Relaxed structures: SiGe

Films of SiGe with (100) faces were cut to different thicknesses. Hydrogen caps every broken bond. Indices refer to the conventional cell of the ordered crystal (Ama2). On the cubic axes of the simpler crystal in which Si and Ge aren't told apart, (100) is of the type {110}. The in-plane lattice was held at the bulk's, and all atoms relaxed.

The (100) surface of SiGe (Ama2), 3.9 Å film, hydrogen-capped, relaxed in r2SCAN (VASP):
16
Lattice="6.7923 -0.001 0 -2.259 6.4057 0 0 0 17.5108" pbc="T T F"
H 4.396 5.88 6.535
H 2.113 2.728 6.597
H 5.296 2.927 6.568
H 0.664 6.076 6.566
Ge 5.937 0.026 7.776
Si -0.804 2.404 7.78
Si 1.399 3.196 7.82
Ge 1.403 5.583 7.822
Si 2.535 0.041 9.731
Si 2.549 2.382 9.691
Ge 4.8 3.179 9.689
Ge -1.949 5.608 9.734
H 5.509 2.646 10.945
H 1.87 2.9 10.914
H 1 5.967 10.943
H 4.084 6.101 10.976

The (100) surface of SiGe (Ama2), 3.9 Å film, hydrogen-capped, relaxed in PBEsol (GPAW):
16
Lattice="6.8016 0.0001 0 -2.261 6.4149 0 0 0 17.5108" pbc="T T F"
H 4.423 5.877 6.515
H 0.647 6.094 6.545
H 2.127 2.723 6.584
H 5.295 2.944 6.554
Ge 5.946 0.025 7.772
Si -0.804 2.409 7.777
Si 1.402 3.2 7.819
Ge 1.405 5.593 7.817
Si 2.539 0.043 9.734
Si 2.552 2.386 9.692
Ge 4.808 3.184 9.694
Ge -1.954 5.616 9.738
H 1.861 2.911 10.927
H 5.532 2.636 10.966
H 1.016 5.973 10.957
H 4.072 6.125 10.996

The (100) surface of SiGe (Ama2), 5.9 Å film, hydrogen-capped, relaxed in r2SCAN (VASP):
20
Lattice="6.7923 -0.001 0 -2.259 6.4057 0 0 0 19.4717" pbc="T T F"
H 4.398 5.899 6.513
H 2.113 2.708 6.617
H 5.299 2.954 6.587
H 0.655 6.051 6.551
Ge 5.933 0.032 7.758
Si -0.808 2.412 7.795
Si 1.406 3.188 7.841
Ge 1.402 5.579 7.811
Si 2.541 0.029 9.736
Si 2.539 2.384 9.736
Ge 4.816 3.173 9.736
Ge -1.962 5.62 9.736
Si 1.406 3.188 11.631
Ge 5.933 0.032 11.713
Si -0.808 2.412 11.676
Ge 1.402 5.579 11.661
H 2.113 2.708 12.855
H 5.299 2.954 12.885
H 0.655 6.051 12.921
H 4.398 5.899 12.959

The (100) surface of SiGe (Ama2), 5.9 Å film, hydrogen-capped, relaxed in PBEsol (GPAW):
20
Lattice="6.8016 0.0001 0 -2.261 6.4149 0 0 0 19.4717" pbc="T T F"
H 4.424 5.896 6.491
H 0.636 6.067 6.528
H 2.127 2.704 6.604
H 5.301 2.973 6.57
Ge 5.941 0.032 7.752
Si -0.807 2.417 7.791
Si 1.409 3.191 7.84
Ge 1.403 5.588 7.805
Si 2.545 0.031 9.736
Si 2.542 2.388 9.736
Ge 4.824 3.18 9.736
Ge -1.967 5.631 9.736
Si 1.409 3.191 11.632
Ge 5.941 0.032 11.72
Si -0.807 2.417 11.681
Ge 1.403 5.588 11.667
H 2.127 2.704 12.868
H 5.301 2.973 12.901
H 0.636 6.067 12.944
H 4.424 5.896 12.981

The (100) surface of SiGe (Ama2), 7.8 Å film, hydrogen-capped, relaxed in r2SCAN (VASP):
24
Lattice="6.7923 -0.001 0 -2.259 6.4057 0 0 0 21.4327" pbc="T T F"
H 4.39 5.901 6.492
H 2.12 2.707 6.636
H 5.307 2.959 6.581
H 0.649 6.046 6.559
Ge 5.934 0.032 7.745
Si -0.808 2.411 7.792
Ge 1.405 5.58 7.817
Si 1.405 3.189 7.854
Si 2.546 0.029 9.745
Ge 4.814 3.17 9.734
Ge -1.956 5.617 9.72
Si 2.531 2.388 9.756
Ge 5.948 0.022 11.712
Si -0.819 2.411 11.688
Si 1.411 3.181 11.677
Ge 1.389 5.594 11.698
Si 2.543 0.04 13.641
Si 2.54 2.385 13.578
Ge 4.796 3.18 13.616
Ge -1.943 5.608 13.688
H 1.848 2.9 14.797
H 5.486 2.622 14.874
H 1.027 5.989 14.852
H 4.106 6.102 14.941

The (100) surface of SiGe (Ama2), 7.8 Å film, hydrogen-capped, relaxed in PBEsol (GPAW):
24
Lattice="6.8016 0.0001 0 -2.261 6.4149 0 0 0 21.4327" pbc="T T F"
H 4.416 5.898 6.466
H 0.63 6.06 6.534
H 2.135 2.703 6.623
H 5.31 2.978 6.563
Ge 5.944 0.03 7.736
Si -0.807 2.415 7.786
Ge 1.406 5.589 7.809
Si 1.408 3.192 7.853
Si 2.55 0.032 9.743
Ge 4.822 3.176 9.733
Ge -1.96 5.626 9.718
Si 2.534 2.392 9.757
Ge 5.957 0.022 11.715
Si -0.817 2.415 11.69
Si 1.413 3.185 11.676
Ge 1.392 5.603 11.7
Si 2.546 0.042 13.647
Si 2.543 2.389 13.579
Ge 4.804 3.184 13.624
Ge -1.947 5.616 13.697
H 1.839 2.912 14.81
H 5.506 2.609 14.899
H 1.043 5.998 14.869
H 4.094 6.125 14.966
